Relaxed structures: SrBi2Sc2O7

In SrBi2Sc2O7, every Bi atom was replaced by As or Sb. Each began in the structure of SrBi2Sc2O7, and the atoms and the lattice relaxed within its symmetry.

SrBi2Sc2O7 (R32), relaxed in PBEsol:
{"group": "R32", "cell": {"a": 5.713, "c": 23.522}, "sites": [["Bi", "6c", 0, 0, 0.221], ["O", "3b", 0, 0, 0.5], ["O", "18f", 0.0116, 0.3141, 0.268], ["Sc", "6c", 0, 0, 0.4183], ["Sr", "3a", 0, 0, 0]]}

SrBi2Sc2O7 (R32), relaxed in r2SCAN+D3(BJ):
{"group": "R32", "cell": {"a": 5.715, "c": 23.302}, "sites": [["Bi", "6c", 0, 0, 0.2197], ["O", "3b", 0, 0, 0.5], ["O", "18f", 0.0111, 0.3108, 0.2677], ["Sc", "6c", 0, 0, 0.4175], ["Sr", "3a", 0, 0, 0]]}

SrAs2Sc2O7 (R32), relaxed in PBEsol:
{"group": "R32", "cell": {"a": 5.487, "c": 24.501}, "sites": [["As", "6c", 0, 0, 0.2347], ["O", "3b", 0, 0, 0.5], ["O", "18f", 0.0222, 0.296, 0.2705], ["Sc", "6c", 0, 0, 0.4232], ["Sr", "3a", 0, 0, 0]]}

SrAs2Sc2O7 (R32), relaxed in r2SCAN+D3(BJ):
{"group": "R32", "cell": {"a": 5.488, "c": 24.345}, "sites": [["As", "6c", 0, 0, 0.2342], ["O", "3b", 0, 0, 0.5], ["O", "18f", 0.0216, 0.293, 0.2702], ["Sc", "6c", 0, 0, 0.4228], ["Sr", "3a", 0, 0, 0]]}

SrSb2Sc2O7 (R32), relaxed in PBEsol:
{"group": "R32", "cell": {"a": 5.644, "c": 23.726}, "sites": [["O", "3b", 0, 0, 0.5], ["O", "18f", 0.0169, 0.3059, 0.2691], ["Sb", "6c", 0, 0, 0.2255], ["Sc", "6c", 0, 0, 0.4199], ["Sr", "3a", 0, 0, 0]]}

SrSb2Sc2O7 (R32), relaxed in r2SCAN+D3(BJ):
{"group": "R32", "cell": {"a": 5.65, "c": 23.522}, "sites": [["O", "3b", 0, 0, 0.5], ["O", "18f", 0.0169, 0.3029, 0.2688], ["Sb", "6c", 0, 0, 0.2248], ["Sc", "6c", 0, 0, 0.4192], ["Sr", "3a", 0, 0, 0]]}
